Relaxed structures: In2SeS

The S and Se atoms of In2SeS were arranged in different patterns on the sites that they share. All patterns used one cell of 16 atoms with 8 of these sites, and the atoms and the lattice relaxed.

In2SeS (P2/m), relaxed in PBE+D3(BJ) (VASP):
{"group": "P2/m", "cell": {"a": 4.413, "b": 4.057, "c": 10.966, "beta": 90.67}, "sites": [["In", "2m", 0.3707, 0, 0.3835], ["In", "2n", 0.0945, 0.5, 0.8776], ["S", "2n", 0.0084, 0.5, 0.3513], ["Se", "2m", 0.499, 0, 0.1485]]}

In2SeS (Cm), relaxed in PBE+D3(BJ) (VASP):
{"group": "Cm", "cell": {"a": 8.847, "b": 8.108, "c": 11.755, "beta": 110.86}, "sites": [["In", "2a", 0.3654, 0.5, 0.8696], ["In", "2a", 0.3678, 0, 0.8706], ["In", "2a", 0.3843, 0, 0.6371], ["In", "2a", 0.3858, 0.5, 0.6389], ["In", "4b", 0.3697, 0.244, 0.3662], ["In", "4b", 0.3881, 0.244, 0.1341], ["S", "2a", 0.0533, 0.5, 0.0944], ["S", "2a", 0.2076, 0, 0.4096], ["S", "4b", 0.2058, 0.2504, 0.9091], ["Se", "2a", 0.0672, 0, 0.1009], ["Se", "2a", 0.1938, 0.5, 0.403], ["Se", "4b", 0.0657, 0.249, 0.6004]]}
